Relaxed structures: SbNbCl4I4

One point defect at a time was put into SbNbCl4I4: I vacancy (1-fold site); Nb-on-I antisite (1-fold site). The perfect cell has 30 atoms. Its lattice was held, and the atoms relaxed.

SbNbCl4I4 (Imm2), relaxed in PBE+D3(BJ) (GPAW):
{"group": "Imm2", "cell": {"a": 8.426, "b": 8.994, "c": 8.4}, "sites": [["Cl", "4c", 0.1998, 0.5, 0.7571], ["Cl", "4c", 0.224, 0.5, 0.2401], ["I", "4d", 0, 0.2184, 0.9823], ["I", "4d", 0, 0.2239, 0.513], ["Nb", "2a", 0, 0, 0.7568], ["Sb", "2a", 0, 0, 0.258]]}
